CaCdAl2Ge (P4/nmm)

CaCdAl2Ge was modelled from BaCdAl2Pb (P4/nmm; itself made from BaMg2Pb2 by substitution) by replacing Pb by Ge, then replacing Ba by Ca.

We optimised the atoms and lattice with plane-wave PBE in GPAW, keeping the symmetry. For comparison we relaxed it with the machine-learned potential SevenNet-0.

Computing times, on virtual CPUs of a shared server
Method | k-points | One run
PBE (GPAW) | 7×7×3 | 2.3 min on 2 CPUs
MS2 (GPAW) | 7×7×3 | 13 min on 6 CPUs
SevenNet-0 | n/a | under 1 s on 1 CPU
One run is the wall time to compute the 10-atom cell from scratch, at fixed geometry with those k-points, plus any analysis of its bands, orbitals and charges, which differs between methods.

The density of states is a broadened average over interpolated bands, and can be 20% or more from the value at the Fermi level itself. In a related crystal, the density of states at E_F still moved on a denser k-mesh.

The crystal is tetragonal (P4/nmm). Its primitive cell in extended XYZ format, in Å:
10
Lattice="4.4322 0 0 0 4.4322 0 0 0 11.3659" pbc="T T T"
Al 0 2.216 4.283
Al 2.216 0 7.083
Al 0 0 0
Al 2.216 2.216 0
Cd 2.216 0 9.699
Cd 0 2.216 1.666
Ca 2.216 0 2.962
Ca 0 2.216 8.404
Ge 0 0 5.683
Ge 2.216 2.216 5.683

At 0 K, local-orbital AM05 in the program SIESTA finds no imaginary vibration at the zone centre, though SevenNet-0 finds a vibration that is very soft or unstable.

Formation energy (eV/atom): PBE gives −0.196, SevenNet-0 gives −0.218
Volume per atom (Å³): PBE gives 22.33, SevenNet-0 gives 22.29
Density of states at E_F (states/eV per atom): PBE gives 0.30
Highest phonon at Γ (cm⁻¹): SevenNet-0 gives 314

It has no band gap in PBE.